Computed properties of CsRbAuBr4 (Pmmm)

CsRbAuBr4 was built from K2AuBr4 (P4/mmm) by replacing 50% of the K by Rb in an ordered pattern, then replacing K by Cs.

VASP relaxed the cell in r2SCAN, with PBE PAW potentials (Br, Rb_sv, Cs_sv, Au), a 520 eV cutoff, Gaussian smearing of 0.1 eV. A copy was also relaxed with PBEsol (VASP) and the machine-learned potential MACE-MPA-0.

Computing times, on virtual CPUs of a shared Intel Xeon server
Method | k-points | One run
r2SCAN (VASP) | 5×5×8 | not given
r2SCAN (GPAW) | 5×5×8 | 5.8 min on 6 CPUs
PBEsol (VASP) | 5×5×8 | not given
MS-PBEl (VASP) | 5×5×8 | not given
TPSS (Quantum ESPRESSO) | 5×5×8 | not given
MACE-MPA-0 | n/a | under 1 s on 1 CPU
One run is the wall time to compute the 7-atom cell from scratch, at fixed geometry with those k-points, plus any analysis of its bands, orbitals and charges, which differs between methods.

The formation energy's elemental references include the Br2 molecule. The density of states is a broadened average over interpolated bands, and can be 20% or more from the value at the Fermi level itself.

Formation energy (eV/atom): r2SCAN gives −1.359, PBEsol gives −1.213, MACE-MPA-0 gives −1.260
Volume per atom (Å³): r2SCAN gives 40.51, PBEsol gives 38.71, MACE-MPA-0 gives 43.38
Bulk modulus (GPa): MACE-MPA-0 gives 7
Density of states at E_F (states/eV per atom): r2SCAN gives 0.45, PBEsol gives 0.39

It has no band gap in r2SCAN, and the states at the Fermi level are mainly Br p and Au d. Local-orbital LDA in the program SIESTA disagrees on the volume per atom, giving 34.91 Å³. The hybrid HSE06 in the program VASP has no result, as it failed a test of convergence. The hybrid HSE12s in the program VASP has no result, as it failed a test of convergence.

At 0 K, MACE-MPA-0 finds no imaginary vibration in a supercell of 56 atoms.

The crystal is orthorhombic (Pmmm). Its primitive cell in JSON:
{"lattice_angstrom": [[8.0237, 0.0, 0.0], [0.0, 7.5633, 0.0], [0.0, 0.0, 4.6728]], "species": ["Rb", "Cs", "Br", "Br", "Br", "Br", "Au"], "fractional": [[0.0, 0.5, 0.5], [0.5, 0.0, 0.5], [0.2258, 0.2434, 0.0], [0.7742, 0.7566, 0.0], [0.7742, 0.2434, 0.0], [0.2258, 0.7566, 0.0], [0.0, 0.0, 0.0]]}